Relaxed structures: NiO

In NiO, one Ni atom in 14 was replaced by Cu, Sb or Au. All runs used one cell of 28 atoms, in which the atoms and the lattice relaxed.

Sb substituting for Ni in NiO (R-3m), 1 in 14, spin-polarized, relaxed in PBEsol (VASP):
{"group": "R-3", "cell": {"a": 7.866, "c": 14.392}, "sites": [["Ni", "3b", 0, 0, 0.5], ["Ni", "18f", 0.0397, 0.2297, 0.6678], ["Ni", "18f", 0.0584, 0.2418, 0.1667], ["O", "6c", 0, 0, 0.2483], ["O", "18f", 0.0397, 0.2324, 0.4153], ["O", "18f", 0.0493, 0.2585, 0.9121], ["Sb", "3a", 0, 0, 0]]}
